Relaxed structures: Ba6MgAg

In Ba6MgAg, every Ag atom was replaced by Li, Cu, Au or Hg. Each began in the structure of Ba6MgAg, and the atoms and the lattice relaxed within its symmetry.

Ba6MgAg (I4/mmm), relaxed in PBEsol (our DFT code):
{"group": "I4/mmm", "cell": {"a": 5.934, "c": 21.294}, "sites": [["Ag", "2b", 0, 0, 0.5], ["Ba", "4e", 0, 0, 0.2477], ["Ba", "8g", 0, 0.5, 0.0919], ["Mg", "2a", 0, 0, 0]]}

Ba6MgAg (I4/mmm), relaxed in r2SCAN+SOC (our DFT code):
{"group": "I4/mmm", "cell": {"a": 6.073, "c": 22.449}, "sites": [["Ag", "2b", 0, 0, 0.5], ["Ba", "4e", 0, 0, 0.2463], ["Ba", "8g", 0, 0.5, 0.0891], ["Mg", "2a", 0, 0, 0]]}

Ba6MgAg (I4/mmm), relaxed in HSE06 (our DFT code):
{"group": "I4/mmm", "cell": {"a": 6.152, "c": 22.481}, "sites": [["Ag", "2b", 0, 0, 0.5], ["Ba", "4e", 0, 0, 0.2474], ["Ba", "8g", 0, 0.5, 0.0907], ["Mg", "2a", 0, 0, 0]]}

Ba6MgAg (I4/mmm), relaxed in HSE03 (our DFT code):
{"group": "I4/mmm", "cell": {"a": 6.152, "c": 22.34}, "sites": [["Ag", "2b", 0, 0, 0.5], ["Ba", "4e", 0, 0, 0.2474], ["Ba", "8g", 0, 0.5, 0.091], ["Mg", "2a", 0, 0, 0]]}

Ba6MgLi (I4/mmm), relaxed in PBEsol (our DFT code):
{"group": "I4/mmm", "cell": {"a": 6.105, "c": 21.266}, "sites": [["Ba", "4e", 0, 0, 0.2499], ["Ba", "8g", 0, 0.5, 0.0971], ["Li", "2b", 0, 0, 0.5], ["Mg", "2a", 0, 0, 0]]}

Ba6MgLi (I4/mmm), relaxed in r2SCAN+SOC (our DFT code):
{"group": "I4/mmm", "cell": {"a": 6.266, "c": 22.387}, "sites": [["Ba", "4e", 0, 0, 0.2495], ["Ba", "8g", 0, 0.5, 0.0941], ["Li", "2b", 0, 0, 0.5], ["Mg", "2a", 0, 0, 0]]}

Ba6MgLi (I4/mmm), relaxed in HSE06 (our DFT code):
{"group": "I4/mmm", "cell": {"a": 6.322, "c": 22.248}, "sites": [["Ba", "4e", 0, 0, 0.2498], ["Ba", "8g", 0, 0.5, 0.0948], ["Li", "2b", 0, 0, 0.5], ["Mg", "2a", 0, 0, 0]]}

Ba6MgCu (I4/mmm), relaxed in PBEsol (our DFT code):
{"group": "I4/mmm", "cell": {"a": 5.867, "c": 21.248}, "sites": [["Ba", "4e", 0, 0, 0.2473], ["Ba", "8g", 0, 0.5, 0.0905], ["Cu", "2b", 0, 0, 0.5], ["Mg", "2a", 0, 0, 0]]}

Ba6MgCu (I4/mmm), relaxed in r2SCAN+SOC (our DFT code):
{"group": "I4/mmm", "cell": {"a": 6.009, "c": 22.395}, "sites": [["Ba", "4e", 0, 0, 0.2457], ["Ba", "8g", 0, 0.5, 0.0877], ["Cu", "2b", 0, 0, 0.5], ["Mg", "2a", 0, 0, 0]]}

Ba6MgCu (I4/mmm), relaxed in HSE06 (our DFT code):
{"group": "I4/mmm", "cell": {"a": 6.107, "c": 22.398}, "sites": [["Ba", "4e", 0, 0, 0.2471], ["Ba", "8g", 0, 0.5, 0.0895], ["Cu", "2b", 0, 0, 0.5], ["Mg", "2a", 0, 0, 0]]}

Ba6MgAu (I4/mmm), relaxed in PBEsol (our DFT code):
{"group": "I4/mmm", "cell": {"a": 5.858, "c": 21.316}, "sites": [["Au", "2b", 0, 0, 0.5], ["Ba", "4e", 0, 0, 0.2467], ["Ba", "8g", 0, 0.5, 0.09], ["Mg", "2a", 0, 0, 0]]}

Ba6MgAu (I4/mmm), relaxed in r2SCAN+SOC (our DFT code):
{"group": "I4/mmm", "cell": {"a": 5.977, "c": 22.471}, "sites": [["Au", "2b", 0, 0, 0.5], ["Ba", "4e", 0, 0, 0.2447], ["Ba", "8g", 0, 0.5, 0.087], ["Mg", "2a", 0, 0, 0]]}

Ba6MgAu (I4/mmm), relaxed in HSE06 (our DFT code):
{"group": "I4/mmm", "cell": {"a": 6.054, "c": 22.528}, "sites": [["Au", "2b", 0, 0, 0.5], ["Ba", "4e", 0, 0, 0.246], ["Ba", "8g", 0, 0.5, 0.0885], ["Mg", "2a", 0, 0, 0]]}

Ba6MgHg (I4/mmm), relaxed in PBEsol (our DFT code):
{"group": "I4/mmm", "cell": {"a": 5.988, "c": 21.238}, "sites": [["Ba", "4e", 0, 0, 0.2482], ["Ba", "8g", 0, 0.5, 0.092], ["Hg", "2b", 0, 0, 0.5], ["Mg", "2a", 0, 0, 0]]}

Ba6MgHg (I4/mmm), relaxed in r2SCAN+SOC (our DFT code):
{"group": "I4/mmm", "cell": {"a": 6.096, "c": 22.537}, "sites": [["Ba", "4e", 0, 0, 0.2469], ["Ba", "8g", 0, 0.5, 0.0887], ["Hg", "2b", 0, 0, 0.5], ["Mg", "2a", 0, 0, 0]]}

Ba6MgHg (I4/mmm), relaxed in HSE06 (our DFT code):
{"group": "I4/mmm", "cell": {"a": 6.183, "c": 22.484}, "sites": [["Ba", "4e", 0, 0, 0.2473], ["Ba", "8g", 0, 0.5, 0.09], ["Hg", "2b", 0, 0, 0.5], ["Mg", "2a", 0, 0, 0]]}

Ba6MgHg (I4/mmm), relaxed in HSE03 (our DFT code):
{"group": "I4/mmm", "cell": {"a": 6.182, "c": 22.374}, "sites": [["Ba", "4e", 0, 0, 0.2475], ["Ba", "8g", 0, 0.5, 0.0904], ["Hg", "2b", 0, 0, 0.5], ["Mg", "2a", 0, 0, 0]]}

Ba6MgHg (I4/mmm), relaxed in vdW-DF-C09 (SIESTA):
{"group": "I4/mmm", "cell": {"a": 5.74, "c": 20.15}, "sites": [["Ba", "4e", 0, 0, 0.246], ["Ba", "8g", 0, 0.5, 0.0976], ["Hg", "2b", 0, 0, 0.5], ["Mg", "2a", 0, 0, 0]]}
